Relaxed structures: MgZnO2

A uniaxial stress strained MgZnO2 along [1-100]. Positive strain is tensile. Indices refer to the conventional cell of the ordered crystal (R-3m). On the cubic axes of the simpler crystal in which Mg and Zn aren't told apart, [1-100] is of the type <211>. The atoms and the rest of the lattice relaxed, so that the only stress is the imposed one.

MgZnO2 (R-3m), relaxed in rev-vdW-DF2 (CP2K):
{"group": "R-3m", "cell": {"a": 3.04, "c": 14.801}, "sites": [["Mg", "3a", 0, 0, 0], ["O", "6c", 0, 0, 0.2523], ["Zn", "3b", 0, 0, 0.5]]}

MgZnO2 (R-3m), -0.8% uniaxial strain along [1-100], relaxed in PBEsol (VASP):
{"group": "C2/m", "cell": {"a": 5.167, "b": 3.015, "c": 5.171, "beta": 109.27}, "sites": [["Mg", "2a", 0, 0, 0], ["O", "4i", 0.2469, 0.5, 0.2428], ["Zn", "2d", 0, 0.5, 0.5]]}

MgZnO2 (R-3m), -0.8% uniaxial strain along [1-100], relaxed in rev-vdW-DF2 (CP2K):
{"group": "C2/m", "cell": {"a": 5.224, "b": 3.049, "c": 5.233, "beta": 109.23}, "sites": [["Mg", "2a", 0, 0, 0], ["O", "4i", 0.2468, 0.5, 0.2429], ["Zn", "2d", 0, 0.5, 0.5]]}

MgZnO2 (R-3m), -1.6% uniaxial strain along [1-100], relaxed in PBEsol (VASP):
{"group": "C2/m", "cell": {"a": 5.125, "b": 3.023, "c": 5.17, "beta": 108.94}, "sites": [["Mg", "2a", 0, 0, 0], ["O", "4i", 0.2461, 0.5, 0.2426], ["Zn", "2d", 0, 0.5, 0.5]]}

MgZnO2 (R-3m), -1.6% uniaxial strain along [1-100], relaxed in rev-vdW-DF2 (CP2K):
{"group": "C2/m", "cell": {"a": 5.182, "b": 3.057, "c": 5.231, "beta": 108.9}, "sites": [["Mg", "2a", 0, 0, 0], ["O", "4i", 0.2459, 0.5, 0.2427], ["Zn", "2d", 0, 0.5, 0.5]]}

MgZnO2 (R-3m), -2.4% uniaxial strain along [1-100], relaxed in PBEsol (VASP):
{"group": "C2/m", "cell": {"a": 5.083, "b": 3.032, "c": 5.171, "beta": 108.64}, "sites": [["Mg", "2a", 0, 0, 0], ["O", "4i", 0.2454, 0.5, 0.2425], ["Zn", "2d", 0, 0.5, 0.5]]}

MgZnO2 (R-3m), -2.4% uniaxial strain along [1-100], relaxed in rev-vdW-DF2 (CP2K):
{"group": "C2/m", "cell": {"a": 5.14, "b": 3.065, "c": 5.231, "beta": 108.61}, "sites": [["Mg", "2a", 0, 0, 0], ["O", "4i", 0.2451, 0.5, 0.2426], ["Zn", "2d", 0, 0.5, 0.5]]}

MgZnO2 (R-3m), -2.4% uniaxial strain along [1-100], other dimensions held, relaxed in PBEsol (VASP):
{"group": "C2/m", "cell": {"a": 5.083, "b": 3.007, "c": 5.159, "beta": 109.17}, "sites": [["Mg", "2a", 0, 0, 0], ["O", "4i", 0.2466, 0.5, 0.2424], ["Zn", "2d", 0, 0.5, 0.5]]}

MgZnO2 (R-3m), -2.4% uniaxial strain along [1-100], other dimensions held, relaxed in rev-vdW-DF2 (CP2K):
{"group": "C2/m", "cell": {"a": 5.14, "b": 3.041, "c": 5.223, "beta": 109.15}, "sites": [["Mg", "2a", 0, 0, 0], ["O", "4i", 0.2465, 0.5, 0.2426], ["Zn", "2d", 0, 0.5, 0.5]]}
